Rb2K2V5O12 (P-3m1)

The starting structure is that of K4Zr5O12 (P-3m1), with Zr replaced by V, and the K on one of its sites replaced by Rb.

VASP relaxed the atoms and the lattice in PBE+U, with PBE PAW potentials (O, K_sv, V_pv, Rb_sv), a 520 eV cutoff, Gaussian smearing of 0.05 eV, U = 3.25 eV on V d and 5×5×2 k-points along the computed cell's own vectors. r2SCAN was run once at that geometry, with no U, from the same starting spins. The spins are collinear and spin–orbit coupling is left out, so no moment has an orbital part. An atom's moment is the part within a sphere round it, so the atoms' moments needn't add up to the cell's. In a test, such moments on V to Ni lay typically 0.2 to 0.4 μB from measured ordered moments. In a test, a search of spin orders like the one below ended with antiparallel spins for three in four known antiferromagnets, and with parallel ones for seven in eight ferromagnets.

Computing times, on virtual CPUs of a shared Intel Xeon server
Method | k-points | Work | Runs | Total CPU time
PBE+U (VASP) | 5×5×2 | 1 cell of 21 atoms, relaxed | 6 | 77 min
r2SCAN (VASP) | 5×5×2 | 1 cell of 21 atoms, fixed geometry | 1 | 40 min
A total includes any relaxation, mostly from another method's geometry, and further runs for band edges, spin states, other properties or references, whose cells and meshes can differ.

A machine-learned potential finds that the relaxed structure, once disturbed, distorts and gains about 114 meV per atom or more. The PBE+U formation energy is against the pure elements, each relaxed by the same method but with no U on V. It includes the fitted corrections of Wang et al. (2021) that the Materials Project uses: −0.687 eV for each O and −1.700 eV for each V. In a test on known compounds, such values lay typically 0.05 eV per atom from measured enthalpies, and over 0.18 in one case of ten. It doesn't show whether the crystal is stable against other compounds.

Net spin moment of the 21-atom cell: PBE+U gives 5.00 μB, r2SCAN gives 5.00 μB
Formation energy: PBE+U gives −2.280 eV/atom
Volume: PBE+U gives 12.88 Å³ per atom

In PBE+U the state given has parallel spins, and a gap at the computed k-points. Its spins started with sizes of 3 μB on V. The crystal was first relaxed from a start with parallel spins, and two other patterns of signs were then tried at that geometry. The first state is the one given. The nearest other had antiparallel spins that don't cancel, with a net moment of 1.00 μB for this cell, and lay 4 meV per atom of V above it. So small a difference leaves the true order open. The relaxation kept the symmetry of the atoms and their starting spins. Any distortions of under 0.02 Å were then averaged out.

The crystal is trigonal, P-3m1 (No. 164), with a = 5.607 Å, c = 9.931 Å. These and the sites are of the conventional cell, and the computed one has 21 atoms.

Element | Site | Position | Spin moment in PBE+U (μB) | Spin moment in r2SCAN (μB)
O | 6i | 0.0212, 0.5106, 0.3805 | −0.06 | −0.06
O | 6i | 0.1733, 0.3467, 0.1300 | −0.06 | −0.05
K | 2c | 0, 0, 0.3368 | 0.00 | 0.00
V | 2d | 1/3, 2/3, 0.2111 | 0.35 | 0.39
V | 2d | 2/3, 1/3, 0.4920 | 1.16 | 1.15
V | 1a | 0, 0, 0 | 2.37 | 2.18
Rb | 2d | 2/3, 1/3, 0.1318 | 0.00 | 0.00